Relaxed structures: W

Biaxial strain was applied to pure W in the (110) plane. Positive strain is tensile. The atoms and the rest of the lattice relaxed, so that the only stress is the imposed one.

W (Im-3m), -0.75% biaxial strain in the (110) plane, relaxed in PBE (Quantum ESPRESSO):
{"group": "Fmmm", "cell": {"a": 3.159, "b": 4.467, "c": 4.529}, "sites": [["W", "4a", 0, 0, 0]]}

W (Im-3m), +0.75% biaxial strain in the (110) plane, relaxed in PBE (Quantum ESPRESSO):
{"group": "Fmmm", "cell": {"a": 3.206, "b": 4.472, "c": 4.535}, "sites": [["W", "4a", 0, 0, 0]]}

W (Im-3m), +1.5% biaxial strain in the (110) plane, relaxed in PBE (Quantum ESPRESSO):
{"group": "Fmmm", "cell": {"a": 3.23, "b": 4.443, "c": 4.568}, "sites": [["W", "4a", 0, 0, 0]]}

W (Im-3m), +1.5% biaxial strain in the (110) plane, other dimensions held, relaxed in PBE (Quantum ESPRESSO):
{"group": "Fmmm", "cell": {"a": 3.23, "b": 4.501, "c": 4.568}, "sites": [["W", "4a", 0, 0, 0]]}
